Relaxed structures: Mg4Zr5

Films of Mg4Zr5 with (100) faces were cut to different thicknesses. Each has the bulk's composition, and bare surfaces. Indices refer to the conventional cell of the ordered crystal (I4/mmm). On the cubic axes of the simpler crystal in which Mg and Zr aren't told apart, (100) is of the type {110}. The in-plane lattice was held at the bulk's, and all atoms relaxed.

Mg4Zr5 (I4/mmm), relaxed in PBEsol:
{"group": "I4/mmm", "cell": {"a": 9.42, "c": 4.397}, "sites": [["Mg", "8i", 0, 0.3356, 0], ["Zr", "2a", 0, 0, 0], ["Zr", "8h", 0.1635, 0.1635, 0.5]]}

The (100) surface of Mg4Zr5 (I4/mmm), 4.7 Å film, relaxed in r2SCAN:
9
Lattice="9.5049 0 0 0 4.4716 0 0 0 16.1009" pbc="T T F"
Mg 0 0 6.568
Zr 3.299 0 6.593
Zr 6.205 0 6.593
Mg 1.63 2.236 8.05
Zr 4.752 2.236 8.05
Mg 7.875 2.236 8.05
Mg 0 0 9.533
Zr 3.299 0 9.508
Zr 6.205 0 9.508

The (100) surface of Mg4Zr5 (I4/mmm), 4.7 Å film, relaxed in PBEsol:
9
Lattice="9.42 0 0 0 4.3974 0 0 0 16.1009" pbc="T T F"
Mg 0 0 6.542
Zr 3.275 0 6.604
Zr 6.145 0 6.604
Mg 1.62 2.199 8.05
Zr 4.71 2.199 8.05
Mg 7.8 2.199 8.05
Zr 3.275 0 9.497
Zr 6.145 0 9.497
Mg 0 0 9.558

The (100) surface of Mg4Zr5 (I4/mmm), 9.4 Å film, relaxed in r2SCAN:
18
Lattice="9.5049 0 0 0 4.4716 0 0 0 20.8108" pbc="T T F"
Mg 0 0 6.567
Zr 3.328 0 6.554
Zr 6.177 0 6.554
Mg 1.611 2.236 8.01
Mg 7.894 2.236 8.01
Zr 4.752 2.236 8.118
Mg 0 0 9.581
Zr 3.187 0 9.561
Zr 6.318 0 9.561
Zr 1.565 2.236 11.25
Mg 4.752 2.236 11.23
Zr 7.94 2.236 11.25
Zr 0 0 12.693
Mg 3.142 0 12.801
Mg 6.363 0 12.801
Mg 4.752 2.236 14.244
Zr 1.425 2.236 14.257
Zr 8.08 2.236 14.257

The (100) surface of Mg4Zr5 (I4/mmm), 9.4 Å film, relaxed in PBEsol:
18
Lattice="9.42 0 0 0 4.3974 0 0 0 20.8108" pbc="T T F"
Mg 0 0 6.507
Zr 3.318 0 6.61
Zr 6.102 0 6.61
Mg 1.602 2.199 8.011
Mg 7.818 2.199 8.011
Zr 4.71 2.199 8.185
Mg 0 0 9.545
Zr 3.153 0 9.596
Zr 6.267 0 9.596
Zr 1.557 2.199 11.215
Zr 7.863 2.199 11.215
Mg 4.71 2.199 11.266
Zr 0 0 12.626
Mg 3.108 0 12.8
Mg 6.312 0 12.8
Zr 1.392 2.199 14.201
Zr 8.028 2.199 14.201
Mg 4.71 2.199 14.304

The (100) surface of Mg4Zr5 (I4/mmm), 14.1 Å film, relaxed in r2SCAN:
27
Lattice="9.5049 0 0 0 4.4716 0 0 0 25.5208" pbc="T T F"
Zr 3.325 0 6.523
Zr 6.18 0 6.523
Mg 0 0 6.582
Mg 1.608 2.236 8
Mg 7.897 2.236 8
Zr 4.752 2.236 8.076
Zr 3.183 0 9.53
Zr 6.322 0 9.53
Mg 0 0 9.595
Zr 1.559 2.236 11.208
Mg 4.752 2.236 11.219
Zr 7.946 2.236 11.208
Zr 0 0 12.76
Mg 3.193 0 12.76
Mg 6.312 0 12.76
Zr 1.559 2.236 14.313
Mg 4.752 2.236 14.301
Zr 7.946 2.236 14.313
Mg 0 0 15.926
Zr 3.183 0 15.991
Zr 6.322 0 15.991
Zr 4.752 2.236 17.445
Mg 1.608 2.236 17.521
Mg 7.897 2.236 17.521
Mg 0 0 18.938
Zr 3.325 0 18.997
Zr 6.18 0 18.997

The (100) surface of Mg4Zr5 (I4/mmm), 14.1 Å film, relaxed in PBEsol:
27
Lattice="9.42 0 0 0 4.3974 0 0 0 25.5208" pbc="T T F"
Mg 0 0 6.565
Zr 3.311 0 6.59
Zr 6.109 0 6.59
Mg 1.599 2.199 8.031
Mg 7.821 2.199 8.031
Zr 4.71 2.199 8.145
Mg 0 0 9.607
Zr 3.148 0 9.573
Zr 6.272 0 9.573
Zr 1.542 2.199 11.215
Mg 4.71 2.199 11.233
Zr 7.877 2.199 11.215
Zr 0 0 12.76
Mg 3.155 0 12.76
Mg 6.265 0 12.76
Zr 1.542 2.199 14.306
Mg 4.71 2.199 14.287
Zr 7.877 2.199 14.306
Mg 0 0 15.913
Zr 3.148 0 15.948
Zr 6.272 0 15.948
Zr 4.71 2.199 17.376
Mg 1.599 2.199 17.49
Mg 7.821 2.199 17.49
Zr 3.311 0 18.931
Zr 6.109 0 18.931
Mg 0 0 18.956

The (100) surface of Mg4Zr5 (I4/mmm), 18.8 Å film, relaxed in r2SCAN:
36
Lattice="9.5049 0 0 0 4.4716 0 0 0 30.2308" pbc="T T F"
Zr 3.329 0 6.502
Zr 6.176 0 6.502
Mg 0 0 6.552
Mg 1.609 2.236 7.974
Mg 7.896 2.236 7.974
Zr 4.752 2.236 8.062
Zr 3.186 0 9.511
Zr 6.319 0 9.511
Mg 0 0 9.567
Zr 1.553 2.236 11.177
Mg 4.752 2.236 11.205
Zr 7.952 2.236 11.177
Zr 0 0 12.726
Mg 3.196 0 12.743
Mg 6.309 0 12.743
Zr 1.554 2.236 14.283
Mg 4.752 2.236 14.3
Zr 7.95 2.236 14.283
Mg 0 0 15.93
Zr 3.198 0 15.948
Zr 6.307 0 15.948
Mg 1.557 2.236 17.488
Zr 4.752 2.236 17.504
Mg 7.948 2.236 17.488
Mg 0 0 19.026
Zr 3.199 0 19.053
Zr 6.305 0 19.053
Zr 1.566 2.236 20.72
Mg 4.752 2.236 20.664
Zr 7.939 2.236 20.72
Zr 0 0 22.169
Mg 3.144 0 22.257
Mg 6.361 0 22.257
Zr 1.424 2.236 23.728
Mg 4.752 2.236 23.679
Zr 8.081 2.236 23.728

The (100) surface of Mg4Zr5 (I4/mmm), 18.8 Å film, relaxed in PBEsol:
36
Lattice="9.42 0 0 0 4.3974 0 0 0 30.2308" pbc="T T F"
Mg 0 0 6.559
Zr 3.314 0 6.591
Zr 6.106 0 6.591
Mg 1.601 2.199 8.027
Mg 7.819 2.199 8.027
Zr 4.71 2.199 8.15
Mg 0 0 9.6
Zr 3.151 0 9.578
Zr 6.269 0 9.578
Zr 1.54 2.199 11.204
Mg 4.71 2.199 11.246
Zr 7.88 2.199 11.204
Zr 0 0 12.743
Mg 3.158 0 12.768
Mg 6.262 0 12.768
Zr 1.54 2.199 14.288
Mg 4.71 2.199 14.324
Zr 7.88 2.199 14.288
Mg 0 0 15.907
Zr 3.17 0 15.943
Zr 6.25 0 15.943
Mg 1.552 2.199 17.463
Zr 4.71 2.199 17.488
Mg 7.868 2.199 17.463
Mg 0 0 18.985
Zr 3.17 0 19.026
Zr 6.25 0 19.026
Mg 4.71 2.199 20.631
Zr 1.559 2.199 20.652
Zr 7.861 2.199 20.652
Zr 0 0 22.081
Mg 3.109 0 22.204
Mg 6.311 0 22.204
Zr 1.396 2.199 23.639
Zr 8.024 2.199 23.639
Mg 4.71 2.199 23.671
